Crystal record: AgCuCl6 (R-3)

AgCuCl6 was derived from AgCuF6 (R-3) by replacing F by Cl.

How was it computed?
The geometry is from r2SCAN (our DFT code, 500 eV cutoff) under symmetry constraints. Values from the hybrid HSE06 (our DFT code) and PBEsol (our DFT code) follow a separate relaxation.

Computing times, on virtual CPUs of a shared AMD EPYC server
Method | k-points | One run
r2SCAN (our DFT code) | 7×7×7 | 58 s on 1 CPU
PBEsol (our DFT code) | 7×7×7 | 38 s on 1 CPU
HSE06 (our DFT code) | 7×7×7 | 54 s on 8 CPUs
HISS (our DFT code) | 7×7×7 | 53 s on 8 CPUs
PBEsol+DMFT (w2dynamics) | 6×6×6 | not given
One run is the wall time to compute the 8-atom cell from scratch, at fixed geometry with those k-points, plus any analysis of its bands, orbitals and charges, which differs between methods. DMFT's k-points and times are for primitive cells, which can have fewer atoms, and one run covers its bands and all the iterations of its loop.

A machine-learned potential finds that this structure, once disturbed, distorts and gains at least 104 meV per atom. HSE06 tends to make a metal's bands too wide and its moments too large, so a GGA is often nearer to measurement. The density of states is a broadened average over interpolated bands, and can be 20% or more from the value at the Fermi level itself. A review of the runs doubts the band gap, density of states and formation energy from HSE06 (our DFT code) and HISS (our DFT code), as a missing or small moment may come from starting with too little spin, or none.

Where are the atoms?
The crystal is trigonal (R-3). Its primitive cell in POSCAR format:
AgCuCl6
1.0
4.6784 -3.2928 3.089
0.3884 -6.4901 0
4.6784 -3.2928 -3.089
Cl Cu Ag
6 1 1
Direct
0.12 0.3978 0.7408
0.88 0.6022 0.2592
0.3978 0.7408 0.12
0.6022 0.2592 0.88
0.7408 0.12 0.3978
0.2592 0.88 0.6022
0.5 0.5 0.5
0 0 0

What does the calculation predict?
Method | Formation energy (eV/atom) | Volume per atom (Å³) | Bulk modulus (GPa) | Density of states at E_F (states/eV per atom)
r2SCAN | −0.344 | 22.46 | n/a | 0.75
HSE06 | −0.047 | 23.19 | n/a | 0.33
PBEsol | −0.265 | 21.82 | 22 | 0.79

It has no band gap in r2SCAN, and the states at the Fermi level are mainly Cl p. It has none in HSE06 either. The machine-learned potential SevenNet-l3i5 disagrees on the volume per atom, giving 25.15 Å³. Local-orbital LDA in the program CP2K disagrees on the density of states at E_F, giving 1.02 states/eV per atom. Dynamical mean-field theory (PBEsol+DMFT in w2dynamics; U = 9.4 eV and J = 0.98 eV on Cu d; a static U of 4 eV on Cl p) describes the paramagnet at 600 K. Such results depend on U and J, and a gap is typically 0.6 eV off. The paramagnet is an insulator, whose states are 3% Cu d just below the gap and 1% just above. It has a gap of about 0.4 eV and no large unscreened d moment.

What is known of its stability?
At 0 K, r2SCAN finds it unstable, with imaginary vibration at the zone centre (down to 29i cm⁻¹), though PBEsol finds no imaginary vibration at the zone centre.